TiHf2NbS8 (Cmm2)

TiHf2NbS8 was built from VHf2NbO8 (Cmm2; itself made from NbO2 by substitution) by replacing V by Ti, then replacing O by S.

Structure relaxed by r2SCAN in the program VASP. Relaxed separately: PBEsol (VASP) and the machine-learned potential MACE-MPA-0.

Computing times, on virtual CPUs of a shared Intel Xeon server
Method | k-points | One run
r2SCAN (VASP) | 6×6×4 | not given
r2SCAN (GPAW) | 6×6×4 | 9 min on 8 CPUs
PBEsol (VASP) | 6×6×4 | not given
rSCAN (VASP) | 6×6×4 | not given
MACE-MPA-0 | n/a | under 1 s on 1 CPU
One run is the wall time to compute the 12-atom cell from scratch, at fixed geometry with those k-points, plus any analysis of its bands, orbitals and charges, which differs between methods.

The formation energy's elemental references include the S8 molecule. The density of states is a broadened average over interpolated bands, and can be 20% or more from the value at the Fermi level itself.

{"space_group": "Cmm2 (No. 35)", "abc_angstrom": [8.454, 8.524, 7.092], "angles": [90, 90, 90], "sites": [["S", "4e", 0, 0.3013, 0.0075], ["S", "4d", 0.1971, 0, 0.7399], ["S", "4e", 0, 0.2981, 0.4926], ["S", "4d", 0.1991, 0, 0.2592], ["Ti", "2a", 0, 0, 0.4968], ["Nb", "2b", 0, 0.5, 0.2578], ["Hf", "2b", 0, 0.5, 0.7477], ["Hf", "2a", 0, 0, 0.9994]]}

At 0 K, MACE-MPA-0 finds no imaginary vibration in a supercell of 48 atoms.

Method | Formation energy (eV/atom) | Volume per atom (Å³) | Bulk modulus (GPa) | Density of states within 0.4 eV of E_F (states/eV per atom)
r2SCAN | −1.448 | 21.29 | n/a | 0.43
PBEsol | −1.268 | 20.71 | n/a | 0.40
MACE-MPA-0 | −1.221 | 21.38 | 84 | n/a

It has no band gap in r2SCAN, and the states at the Fermi level are mainly Nb d and Ti d.